Relaxed structures: Hf2P3I3

In Hf2P3I3, every Hf atom was replaced by Ti or Zr. Each began in the structure of Hf2P3I3, and the atoms and the lattice relaxed within its symmetry.

Hf2P3I3 (Pm), relaxed in r2SCAN+D3(BJ) (VASP):
{"group": "Pm", "cell": {"a": 6.068, "b": 3.82, "c": 9.248, "beta": 95.21}, "sites": [["Hf", "1a", 0.851, 0, 0.7132], ["Hf", "1b", 0.1914, 0.5, 0.2949], ["I", "1a", 0.2424, 0, 0.5479], ["I", "1b", 0.5602, 0.5, 0.8563], ["I", "1b", 0.7309, 0.5, 0.4425], ["P", "1a", 0.0073, 0, 0.1464], ["P", "1a", 0.361, 0, 0.1629], ["P", "1b", 0.0559, 0.5, 0.8359]]}

Hf2P3I3 (Pm), relaxed in PBE+D3(BJ) (VASP):
{"group": "Pm", "cell": {"a": 5.829, "b": 3.795, "c": 9.096, "beta": 96.89}, "sites": [["Hf", "1a", 0.8287, 0, 0.7097], ["Hf", "1b", 0.2031, 0.5, 0.2943], ["I", "1a", 0.253, 0, 0.5539], ["I", "1b", 0.5565, 0.5, 0.8709], ["I", "1b", 0.7314, 0.5, 0.4347], ["P", "1a", 0.0002, 0, 0.1403], ["P", "1a", 0.3746, 0, 0.1569], ["P", "1b", 0.0524, 0.5, 0.8393]]}

Ti2P3I3 (Pm), relaxed in PBE+D3(BJ) (VASP):
{"group": "Pm", "cell": {"a": 6.886, "b": 3.47, "c": 8.113, "beta": 98.31}, "sites": [["I", "1a", 0.566, 0, 0.2177], ["I", "1b", 0.4289, 0.5, 0.7695], ["I", "1b", 0.8816, 0.5, 0.5985], ["P", "1a", 0.0831, 0, 0.9654], ["P", "1a", 0.1528, 0, 0.3735], ["P", "1b", 0.8994, 0.5, 0.0525], ["Ti", "1a", 0.7495, 0, 0.8244], ["Ti", "1b", 0.2385, 0.5, 0.1985]]}

Zr2P3I3 (Pm), relaxed in PBE+D3(BJ) (VASP):
{"group": "Pm", "cell": {"a": 5.765, "b": 3.824, "c": 9.2, "beta": 97.38}, "sites": [["I", "1a", 0.2621, 0, 0.5574], ["I", "1b", 0.5554, 0.5, 0.8751], ["I", "1b", 0.7372, 0.5, 0.4316], ["P", "1a", 0.0007, 0, 0.1422], ["P", "1a", 0.3766, 0, 0.1553], ["P", "1b", 0.0446, 0.5, 0.8373], ["Zr", "1a", 0.8139, 0, 0.7049], ["Zr", "1b", 0.2094, 0.5, 0.2963]]}

Ti2P3I3 (Pm), held on the lattice of Hf2P3I3, relaxed in r2SCAN+D3(BJ) (VASP):
{"group": "Pm", "cell": {"a": 6.071, "b": 3.82, "c": 9.248, "beta": 95.16}, "sites": [["I", "1a", 0.2434, 0, 0.5427], ["I", "1b", 0.5837, 0.5, 0.8467], ["I", "1b", 0.7393, 0.5, 0.4468], ["P", "1a", 0.3378, 0, 0.1752], ["P", "1a", 0.9932, 0, 0.158], ["P", "1b", 0.0593, 0.5, 0.824], ["Ti", "1a", 0.8736, 0, 0.7079], ["Ti", "1b", 0.1697, 0.5, 0.2987]]}

Ti2P3I3 (Pm), held on the lattice of Hf2P3I3, relaxed in PBE+D3(BJ) (VASP):
{"group": "Pm", "cell": {"a": 5.829, "b": 3.796, "c": 9.096, "beta": 96.94}, "sites": [["I", "1a", 0.2394, 0, 0.5476], ["I", "1b", 0.5712, 0.5, 0.8592], ["I", "1b", 0.7218, 0.5, 0.4387], ["P", "1a", 0.0033, 0, 0.1553], ["P", "1a", 0.3674, 0, 0.1686], ["P", "1b", 0.051, 0.5, 0.8269], ["Ti", "1a", 0.8465, 0, 0.7047], ["Ti", "1b", 0.1994, 0.5, 0.299]]}
